Relaxed structures: Hf

In pure Hf, every Hf atom was replaced by Zr or Tl. Each began in the structure of Hf, and the atoms and the lattice relaxed within its symmetry.

Hf (P63/mmc), relaxed in PBE (GPAW):
{"group": "P6_3/mmc", "cell": {"a": 3.21, "c": 5.066}, "sites": [["Hf", "2c", "1/3", "2/3", 0.25]]}

Hf (P63/mmc), relaxed in RPBE (VASP):
{"group": "P6_3/mmc", "cell": {"a": 3.23, "c": 5.097}, "sites": [["Hf", "2c", "1/3", "2/3", 0.25]]}

Hf (P63/mmc), relaxed in r2SCAN (GPAW):
{"group": "P6_3/mmc", "cell": {"a": 3.204, "c": 5.05}, "sites": [["Hf", "2c", "1/3", "2/3", 0.25]]}

Tl (P63/mmc), relaxed in PBE (GPAW):
{"group": "P6_3/mmc", "cell": {"a": 3.6, "c": 5.538}, "sites": [["Tl", "2c", "1/3", "2/3", 0.25]]}

Tl (P63/mmc), relaxed in RPBE (VASP):
{"group": "P6_3/mmc", "cell": {"a": 3.711, "c": 5.663}, "sites": [["Tl", "2c", "1/3", "2/3", 0.25]]}

Tl (P63/mmc), relaxed in r2SCAN (GPAW):
{"group": "P6_3/mmc", "cell": {"a": 3.557, "c": 5.468}, "sites": [["Tl", "2c", "1/3", "2/3", 0.25]]}

Tl (P63/mmc), relaxed in LDA (SIESTA):
{"group": "P6_3/mmc", "cell": {"a": 3.465, "c": 5.357}, "sites": [["Tl", "2c", "1/3", "2/3", 0.25]]}
